Relaxed structures: MgSnF6

In MgSnF6, a fraction x of the Mg atoms was replaced by Cd. Every composition used one cell of 16 atoms with 2 of these sites, and the atoms and the lattice relaxed.

MgSnF6 (P4/mmm), relaxed in r2SCAN (VASP):
{"group": "P4/mmm", "cell": {"a": 4.001, "c": 8.017}, "sites": [["F", "2e", 0, 0.5, 0.5], ["F", "2f", 0, 0.5, 0], ["F", "2g", 0, 0, 0.2644], ["Mg", "1a", 0, 0, 0], ["Sn", "1b", 0, 0, 0.5]]}

MgSnF6 (P4/mmm), relaxed in PBEsol (GPAW):
{"group": "P4/mmm", "cell": {"a": 4.011, "c": 8.143}, "sites": [["F", "2e", 0, 0.5, 0.5], ["F", "2f", 0, 0.5, 0], ["F", "2g", 0, 0, 0.2679], ["Mg", "1a", 0, 0, 0], ["Sn", "1b", 0, 0, 0.5]]}

MgSnF6 (P4/mmm), relaxed in GAM (VASP):
{"group": "P4/mmm", "cell": {"a": 4.054, "c": 8.177}, "sites": [["F", "2e", 0, 0.5, 0.5], ["F", "2f", 0, 0.5, 0], ["F", "2g", 0, 0, 0.2657], ["Mg", "1a", 0, 0, 0], ["Sn", "1b", 0, 0, 0.5]]}

MgCdSn2F12 (I4/mmm), unstable to distortion according to a learned potential, relaxed in PBEsol (GPAW):
{"group": "I4/mmm", "cell": {"a": 5.764, "c": 17.16}, "sites": [["Cd", "2a", 0, 0, 0], ["F", "4e", 0, 0, 0.1428], ["F", "4e", 0, 0, 0.3625], ["F", "8f", 0.25, 0.25, 0.25], ["F", "8h", 0.2372, 0.2372, 0.5], ["Mg", "2b", 0, 0, 0.5], ["Sn", "4e", 0, 0, 0.2526]]}

MgCdSn2F12 (I4/mmm), unstable to distortion according to a learned potential, relaxed in GAM (VASP):
{"group": "I4/mmm", "cell": {"a": 5.844, "c": 17.36}, "sites": [["Cd", "2a", 0, 0, 0], ["F", "4e", 0, 0, 0.1431], ["F", "4e", 0, 0, 0.3628], ["F", "8f", 0.25, 0.25, 0.25], ["F", "8h", 0.2342, 0.2342, 0.5], ["Mg", "2b", 0, 0, 0.5], ["Sn", "4e", 0, 0, 0.253]]}

CdSnF6 (P4/mmm), relaxed in r2SCAN (VASP):
{"group": "P4/mmm", "cell": {"a": 4.182, "c": 8.785}, "sites": [["Cd", "1a", 0, 0, 0], ["F", "2e", 0, 0.5, 0.5], ["F", "2f", 0, 0.5, 0], ["F", "2g", 0, 0, 0.2836], ["Sn", "1b", 0, 0, 0.5]]}

CdSnF6 (P4/mmm), relaxed in PBEsol (GPAW):
{"group": "P4/mmm", "cell": {"a": 4.16, "c": 8.813}, "sites": [["Cd", "1a", 0, 0, 0], ["F", "2e", 0, 0.5, 0.5], ["F", "2f", 0, 0.5, 0], ["F", "2g", 0, 0, 0.2837], ["Sn", "1b", 0, 0, 0.5]]}

CdSnF6 (P4/mmm), relaxed in GAM (VASP):
{"group": "P4/mmm", "cell": {"a": 4.238, "c": 9.001}, "sites": [["Cd", "1a", 0, 0, 0], ["F", "2e", 0, 0.5, 0.5], ["F", "2f", 0, 0.5, 0], ["F", "2g", 0, 0, 0.2873], ["Sn", "1b", 0, 0, 0.5]]}
